Computed properties of VAl2Fe (Cmme)

This crystal was derived from VAl3 (I4/mmm) by replacing 33.3% of the Al by Fe in an ordered pattern, then rearranging the Fe and Al atoms into a pattern of space group Cmme.

Method
PBEsol: plane-wave DFT (VASP), gave the structure

Computing times, on virtual CPUs of a shared Intel Xeon server
Method | k-points | One run
PBEsol (VASP) | 9×9×7 | not given
r2SCAN (VASP) | 9×9×7 | not given
RPA@PBEsol (VASP) | n/a | not given
PBEsol+DMFT (w2dynamics) | 8×8×6 | 9.4 min on 8 CPUs
One run is the wall time to compute the 8-atom cell from scratch, at fixed geometry with those k-points, plus any analysis of its bands, orbitals and charges, which differs between methods. The RPA's time for a cell covers about twenty starts of its program, on the primitive cell and several k-meshes, which count as one run. DMFT's k-points and times are for primitive cells, which can have fewer atoms, and one run covers its bands and all the iterations of its loop.

A machine-learned potential finds that this structure, once disturbed, distorts and gains at least 31 meV per atom. The properties listed below are for a state with no moment on Fe. The density of states is a broadened average over interpolated bands, and can be 20% or more from the value at the Fermi level itself.

Properties
Method | Formation energy (eV/atom) | Volume per atom (Å³) | Density of states within 0.4 eV of E_F (states/eV per atom)
PBEsol | −0.161 | 12.87 | 0.94

It has no band gap in PBEsol, and the states at the Fermi level are mainly V d and Fe d. The machine-learned potential SevenNet-0 has no result, as it relaxes the crystal to another structure. Dynamical mean-field theory (PBEsol+DMFT in w2dynamics; U = 6.6 eV and J = 0.82 eV on Fe d; U = 4.9 eV and J = 0.64 eV on V d) describes the paramagnet at 600 K. Such results depend on U and J. The paramagnet is a Fermi liquid. It has a mass enhancement of 1.5 and no large unscreened d moment.

Stability
In PBEsol another ordering, of space group I-4m2, lies 25 meV/atom lower. The RPA's numerical error is about 5 meV per atom in a crystal with a clear gap and 15 in one without (40 in a magnetic metal), or at times three times that, so it doesn't resolve smaller differences. Its formation energies count from magnetic elements whose own energies can be 0.1 to 0.2 eV per atom off. In RPA@PBEsol (VASP), at the PBEsol geometry and so with some strain energy, this crystal's formation energy from the elements is −0.107 eV/atom, and another ordering, of space group I-4m2, lies 34 meV/atom lower.

Structure
data_VAl2Fe
_symmetry_space_group_name_H-M 'Cmme'
_symmetry_Int_Tables_number 67
_cell_length_a 5.582
_cell_length_b 6.576
_cell_length_c 5.609
_cell_angle_alpha 90
_cell_angle_beta 90
_cell_angle_gamma 90
loop_
_atom_site_label
_atom_site_fract_x
_atom_site_fract_y
_atom_site_fract_z
Al1 0 0.25 0.2319
Fe1 0.25 0 0
Al2 0.25 0 0.5
V1 0 0.75 0.2225